Relaxed structures: ScSb3S6

In ScSb3S6, one S atom in 24 (site 4 of 6) was replaced by P or Cl. All runs used one cell of 40 atoms, in which the atoms and the lattice relaxed.

ScSb3S6 (P21/m), relaxed in HSE06+D3(BJ):
{"group": "P2_1/m", "cell": {"a": 10.733, "b": 3.678, "c": 11.168, "beta": 97.2}, "sites": [["S", "2e", 0.0458, 0.25, 0.8974], ["S", "2e", 0.1137, 0.75, 0.4401], ["S", "2e", 0.2014, 0.25, 0.2001], ["S", "2e", 0.2751, 0.75, 0.7941], ["S", "2e", 0.3704, 0.25, 0.5512], ["S", "2e", 0.3727, 0.25, 0.034], ["Sb", "2e", 0.0079, 0.25, 0.294], ["Sb", "2e", 0.3382, 0.75, 0.4009], ["Sb", "2e", 0.4321, 0.25, 0.8307], ["Sc", "2e", 0.1828, 0.75, 0.0225]]}

P substituting for S (site 4 of 6) in ScSb3S6 (P21/m), 1 in 24, relaxed in r2SCAN+D3(BJ):
40
Lattice="0 -7.4368 0 10.901 0 0.247 -1.8397 3.7184 11.3206" pbc="T T T"
Sc 1.967 -4.648 0.301
Sc 1.971 -0.93 0.299
S 3.974 -6.502 0.49
S 3.974 -2.794 0.49
S 10.224 -0.93 1.345
S 10.205 -4.648 1.381
Sb 5.814 -0.93 1.931
Sb 5.953 -4.648 2.044
S 1.848 -6.514 2.283
S 1.848 -2.782 2.283
S 7.53 -6.541 2.438
S 7.53 -2.755 2.438
Sb -0.408 -2.789 3.243
Sb -0.408 0.93 3.243
Sb 2.935 -4.648 4.68
Sb 2.92 -0.93 4.663
S 0.416 -4.648 4.933
S 0.417 -0.93 4.947
S 6.033 -4.648 5.251
S 6.062 -0.93 5.262
S 3 -2.787 6.34
S 3 0.928 6.34
S 8.646 -2.779 6.621
S 8.646 0.919 6.621
Sb 6.146 -2.781 6.928
Sb 6.146 0.922 6.928
Sb 9.438 -4.648 8.207
Sb 9.552 -0.93 8.444
S 1.505 -0.93 9.145
S 1.564 2.789 9.084
S 7.223 -0.93 9.276
S 7.218 2.789 9.288
Sb 3.226 -2.839 9.619
Sb 3.226 0.98 9.619
S -1.166 -2.775 10.201
S -1.166 0.916 10.201
P 4.997 2.789 10.97
S 5.044 -0.93 11.084
Sc 7.087 -2.79 11.244
Sc 7.087 0.93 11.244

P substituting for S (site 4 of 6) in ScSb3S6 (P21/m), 1 in 24, relaxed in rVV10:
40
Lattice="0 -7.5958 0 11.1011 0 0.1548 -1.9703 3.7979 11.3679" pbc="T T T"
Sc 1.985 -4.747 0.296
Sc 1.981 -0.949 0.304
S 4.018 -6.642 0.508
S 4.018 -2.853 0.508
S 10.387 -4.747 1.283
S 10.396 -0.949 1.258
Sb 5.958 -0.949 1.879
Sb 6.098 -4.747 1.98
S 1.866 -6.652 2.321
S 1.866 -2.842 2.321
S 7.711 -6.678 2.364
S 7.711 -2.817 2.364
Sb -0.44 -2.849 3.314
Sb -0.44 0.95 3.314
Sb 2.953 -4.747 4.69
Sb 2.941 -0.949 4.678
S 0.383 -4.747 5.036
S 0.387 -0.949 5.049
S 6.073 -4.747 5.143
S 6.097 -0.949 5.153
S 3.06 -2.848 6.392
S 3.06 0.949 6.392
S 8.761 -2.843 6.48
S 8.761 0.944 6.48
Sb 6.205 -2.839 6.856
Sb 6.205 0.94 6.856
Sb 9.552 -4.747 8.135
Sb 9.631 -0.949 8.29
S 1.435 2.848 9.117
S 1.381 -0.949 9.179
S 7.269 -0.949 9.2
S 7.263 2.848 9.217
Sb 3.137 -2.899 9.623
Sb 3.137 1 9.623
S -1.277 -2.842 10.259
S -1.277 0.943 10.259
P 5.02 2.848 10.917
S 5.073 -0.949 11.017
Sc 7.137 -2.847 11.2
Sc 7.137 0.948 11.2

P substituting for S (site 4 of 6) in ScSb3S6 (P21/m), 1 in 24, relaxed in HSE06+D3(BJ):
40
Lattice="0 -7.346 0 10.6664 0 0.3045 -1.7332 3.673 11.0009" pbc="T T T"
Sc 1.931 -4.591 0.298
Sc 1.938 -0.918 0.297
S 3.91 -6.418 0.499
S 3.91 -2.765 0.499
S 9.994 -4.591 1.424
S 10.012 -0.918 1.399
Sb 5.64 -0.918 1.961
Sb 5.775 -4.591 2.072
S 1.809 -6.433 2.271
S 1.809 -2.749 2.271
S 7.357 -6.462 2.448
S 7.357 -2.72 2.448
Sb -0.445 -2.754 3.214
Sb -0.445 0.917 3.214
Sb 2.925 -4.591 4.529
Sb 2.912 -0.918 4.513
S 0.43 -4.591 4.862
S 0.428 -0.918 4.875
S 5.936 -4.591 5.139
S 5.951 -0.918 5.149
S 2.984 -2.753 6.191
S 2.984 0.917 6.191
S 8.498 -2.743 6.435
S 8.498 0.907 6.435
Sb 6.019 -2.747 6.816
Sb 6.019 0.91 6.816
Sb -1.223 -0.918 7.872
Sb 9.353 -4.591 7.993
S 1.6 2.755 8.819
S 1.556 -0.918 8.871
S 7.133 -0.918 9.025
S 7.132 2.755 9.043
Sb 3.269 -2.801 9.323
Sb 3.269 0.965 9.323
S -1.076 -2.748 9.888
S -1.076 0.912 9.888
P 4.957 2.755 10.712
S 4.987 -0.918 10.812
Sc 6.991 -2.757 10.983
Sc 6.991 0.92 10.983

Cl substituting for S (site 4 of 6) in ScSb3S6 (P21/m), 1 in 24, relaxed in r2SCAN+D3(BJ) (doubtful):
40
Lattice="0 -7.4109 0 11.0422 0 0.2251 -1.8875 3.7054 11.3901" pbc="T T T"
Sc 1.951 -4.632 0.314
Sc 1.952 -0.926 0.306
S 4.003 -6.476 0.461
S 4.003 -2.787 0.461
S 10.337 -4.632 1.348
S 10.348 -0.926 1.35
Sb 6.01 -4.632 1.965
S 1.857 -6.485 2.295
S 1.857 -2.778 2.295
Sb 5.996 -0.926 2.399
S 7.63 -6.496 2.521
S 7.63 -2.767 2.521
Sb -0.375 -2.768 3.314
Sb -0.375 0.915 3.314
Sb 2.974 -4.632 4.661
Sb 3.011 -0.926 4.684
S 0.463 -4.632 4.985
S 0.447 -0.926 4.984
S 6.119 -4.632 5.198
S 5.987 -0.926 5.194
S 3.091 -2.799 6.354
S 3.091 0.946 6.354
S 8.672 -2.787 6.626
S 8.672 0.934 6.626
Sb 6.134 -2.847 6.921
Sb 6.134 0.994 6.921
Sb 9.562 -4.632 8.307
Sb 9.504 -0.926 8.261
S 1.51 -0.926 9.034
S 1.474 2.779 9.107
S 7.3 -0.926 9.322
S 7.351 2.779 9.328
Sb 3.074 -2.771 9.595
Sb 3.074 0.918 9.595
S -1.164 -2.774 10.249
S -1.164 0.921 10.249
S 5.183 -0.926 11.153
Cl 5.196 2.779 11.164
Sc 7.286 -2.759 11.284
Sc 7.286 0.906 11.284

Cl substituting for S (site 4 of 6) in ScSb3S6 (P21/m), 1 in 24, relaxed in rVV10:
40
Lattice="0 -7.6017 0 11.2347 0 0.1454 -2.0015 3.8009 11.335" pbc="T T T"
Sc 1.969 -4.751 0.321
Sc 1.957 -0.95 0.316
S 4.057 -6.645 0.518
S 4.057 -2.858 0.518
S 10.5 -0.95 1.244
S 10.506 -4.751 1.254
Sb 6.157 -4.751 1.892
S 1.85 -6.655 2.328
S 1.85 -2.847 2.328
Sb 6.126 -0.95 2.252
S 7.808 -6.674 2.397
S 7.808 -2.828 2.397
Sb -0.431 -2.84 3.387
Sb -0.431 0.94 3.387
Sb 3.007 -4.751 4.64
Sb 3.031 -0.95 4.635
S 0.428 -4.751 5.06
S 6.133 -4.751 5.113
S 0.405 -0.95 5.057
S 6.034 -0.95 5.093
S 3.147 -2.86 6.35
S 3.147 0.96 6.35
S 8.801 -2.855 6.415
S 8.801 0.955 6.415
Sb 6.206 -2.897 6.841
Sb 6.206 0.996 6.841
Sb 9.682 -4.751 8.106
Sb 9.652 -0.95 8.063
S 1.402 -0.95 9.031
S 7.389 -0.95 9.146
S 1.379 2.851 9.084
S 7.405 2.851 9.136
Sb 3.015 -2.84 9.533
Sb 3.015 0.94 9.533
S -1.255 -2.846 10.207
S -1.255 0.945 10.207
S 5.214 -0.95 10.962
Cl 5.169 2.851 10.952
Sc 7.362 -2.814 11.148
Sc 7.362 0.914 11.148
